Crystal record: Ba2Cu2O3 (C2/m)

The starting structure is a calculated one from the Alexandria database (agm003309064).

How was it computed?
The geometry is from r2SCAN (our DFT code, 500 eV cutoff) under symmetry constraints. Single-point runs followed with the hybrid HSE06 (VASP). Values from PBEsol (our DFT code) and the machine-learned potential MACE-MPA-0+D3(BJ) follow a separate relaxation.

Computing times, on virtual CPUs of a shared AMD EPYC server
Method | k-points | One run
r2SCAN (our DFT code) | 6×6×4 | 55 s on 1 CPU
PBEsol (our DFT code) | 6×6×4 | 38 s on 1 CPU
r2SCAN+D4 (our DFT code) | 6×6×4 | 85 s on 1 CPU
RS-DDH (VASP) | 3×3×3 | not given
HSE06 (VASP) | 3×3×3 | not given
MACE-MPA-0+D3(BJ) | n/a | under 1 s on 1 CPU
One run is the wall time to compute the 7-atom cell from scratch, at fixed geometry with those k-points, plus any analysis of its bands, orbitals and charges, which differs between methods. One run of RS-DDH (VASP) leaves out the run for its permittivity.

Where are the atoms?
data_Ba2Cu2O3
_symmetry_space_group_name_H-M 'C2/m'
_symmetry_Int_Tables_number 12
_cell_length_a 13.34
_cell_length_b 4.073
_cell_length_c 5.583
_cell_angle_alpha 90
_cell_angle_beta 103.09
_cell_angle_gamma 90
loop_
_atom_site_label
_atom_site_fract_x
_atom_site_fract_y
_atom_site_fract_z
O1 0 0 0
O2 0.1701 0 0.5903
Cu1 0.0839 0 0.7867
Ba1 0.6341 0 0.294

Ba has 5 O at 2.55 to 2.95 Å.

What is known of its stability?
At 0 K, r2SCAN finds no imaginary vibration at the zone centre, though MACE-MPA-0+D3(BJ) finds it unstable, with imaginary vibration in a supercell of 56 atoms (down to 40i cm⁻¹).

What does the calculation predict?
Property | r2SCAN | HSE06 | PBEsol | MACE-MPA-0+D3(BJ)
Band gap (eV) | 2.17 | 3.55 | 1.78 | n/a
Formation energy (eV/atom) | −1.836 | n/a | −1.700 | −1.748
Volume per atom (Å³) | 21.11 | n/a | 20.49 | 21.16
Mean static permittivity | 10.0 | n/a | 10.9 | n/a
Bulk modulus (GPa) | n/a | n/a | 52 | 45
Harmonic-mean electron mass (m_e) | 0.927 | n/a | 0.870 | n/a

In r2SCAN the gap is indirect; the valence edge is mainly Cu d and O p.